Relaxed structures: Mg6CrZnO8

In Mg6CrZnO8, one O atom in 16 (next to 4 Mg and 2 Zn) was replaced by N or P. All runs used one cell of 32 atoms, in which the atoms and the lattice relaxed.

Mg6CrZnO8 (P4/mmm), spin-polarized, relaxed in PBEsol:
{"group": "P4/mmm", "cell": {"a": 4.248, "c": 8.462}, "sites": [["Cr", "1b", 0, 0, 0.5], ["Mg", "1c", 0.5, 0.5, 0], ["Mg", "1d", 0.5, 0.5, 0.5], ["Mg", "4i", 0, 0.5, 0.2493], ["O", "2e", 0, 0.5, 0.5], ["O", "2f", 0, 0.5, 0], ["O", "2g", 0, 0, 0.2549], ["O", "2h", 0.5, 0.5, 0.2502], ["Zn", "1a", 0, 0, 0]]}

Mg6CrZnO8 (P4/mmm), spin-polarized, relaxed in r2SCAN:
{"group": "P4/mmm", "cell": {"a": 4.246, "c": 8.448}, "sites": [["Cr", "1b", 0, 0, 0.5], ["Mg", "1c", 0.5, 0.5, 0], ["Mg", "1d", 0.5, 0.5, 0.5], ["Mg", "4i", 0, 0.5, 0.2489], ["O", "2e", 0, 0.5, 0.5], ["O", "2f", 0, 0.5, 0], ["O", "2g", 0, 0, 0.2496], ["O", "2h", 0.5, 0.5, 0.2501], ["Zn", "1a", 0, 0, 0]]}

N substituting for O (next to 4 Mg and 2 Zn) in Mg6CrZnO8 (P4/mmm), 1 in 16, spin-polarized, relaxed in PBEsol:
{"group": "Fmmm", "cell": {"a": 8.403, "b": 8.488, "c": 17.029}, "sites": [["Cr", "8d", 0.25, 0, 0.25], ["Mg", "8c", 0, 0.25, 0.25], ["Mg", "8h", 0, 0.2485, 0], ["Mg", "8i", 0, 0, 0.1228], ["Mg", "8i", 0, 0, 0.3765], ["Mg", "16j", 0.25, 0.25, 0.124], ["N", "4a", 0, 0, 0], ["O", "4b", 0, 0, 0.5], ["O", "8e", 0.25, 0.25, 0], ["O", "8f", 0.25, 0.25, 0.25], ["O", "8i", 0, 0, 0.2489], ["O", "16m", 0, 0.2468, 0.3728], ["O", "16n", 0.248, 0, 0.3675], ["Zn", "8g", 0.2361, 0, 0]]}

N substituting for O (next to 4 Mg and 2 Zn) in Mg6CrZnO8 (P4/mmm), 1 in 16, spin-polarized, relaxed in r2SCAN:
{"group": "Fmmm", "cell": {"a": 8.408, "b": 8.491, "c": 17.003}, "sites": [["Cr", "8d", 0.25, 0, 0.25], ["Mg", "8c", 0, 0.25, 0.25], ["Mg", "8h", 0, 0.2481, 0], ["Mg", "8i", 0, 0, 0.1225], ["Mg", "8i", 0, 0, 0.3767], ["Mg", "16j", 0.25, 0.25, 0.1238], ["N", "4a", 0, 0, 0], ["O", "4b", 0, 0, 0.5], ["O", "8e", 0.25, 0.25, 0], ["O", "8f", 0.25, 0.25, 0.25], ["O", "8i", 0, 0, 0.2488], ["O", "16m", 0, 0.2468, 0.3728], ["O", "16n", 0.2478, 0, 0.3681], ["Zn", "8g", 0.2366, 0, 0]]}

P substituting for O (next to 4 Mg and 2 Zn) in Mg6CrZnO8 (P4/mmm), 1 in 16, spin-polarized, relaxed in PBEsol:
{"group": "Fmmm", "cell": {"a": 8.471, "b": 8.697, "c": 17.549}, "sites": [["Cr", "8d", 0.25, 0, 0.25], ["Mg", "8c", 0, 0.25, 0.25], ["Mg", "8h", 0, 0.2329, 0.5], ["Mg", "8i", 0, 0, 0.1339], ["Mg", "8i", 0, 0, 0.3684], ["Mg", "16j", 0.25, 0.25, 0.1245], ["O", "4b", 0, 0, 0.5], ["O", "8e", 0.25, 0.25, 0], ["O", "8f", 0.25, 0.25, 0.25], ["O", "8i", 0, 0, 0.2486], ["O", "16m", 0, 0.2404, 0.3695], ["O", "16n", 0.246, 0, 0.3634], ["P", "4a", 0, 0, 0], ["Zn", "8g", 0.2415, 0, 0.5]]}

P substituting for O (next to 4 Mg and 2 Zn) in Mg6CrZnO8 (P4/mmm), 1 in 16, spin-polarized, relaxed in r2SCAN:
{"group": "Fmmm", "cell": {"a": 8.477, "b": 8.7, "c": 17.531}, "sites": [["Cr", "8d", 0.25, 0, 0.25], ["Mg", "8c", 0, 0.25, 0.25], ["Mg", "8h", 0, 0.2331, 0.5], ["Mg", "8i", 0, 0, 0.1336], ["Mg", "8i", 0, 0, 0.3686], ["Mg", "16j", 0.25, 0.25, 0.1244], ["O", "4b", 0, 0, 0.5], ["O", "8e", 0.25, 0.25, 0], ["O", "8f", 0.25, 0.25, 0.25], ["O", "8i", 0, 0, 0.2484], ["O", "16m", 0, 0.2403, 0.3693], ["O", "16n", 0.2455, 0, 0.364], ["P", "4a", 0, 0, 0], ["Zn", "8g", 0.2419, 0, 0.5]]}
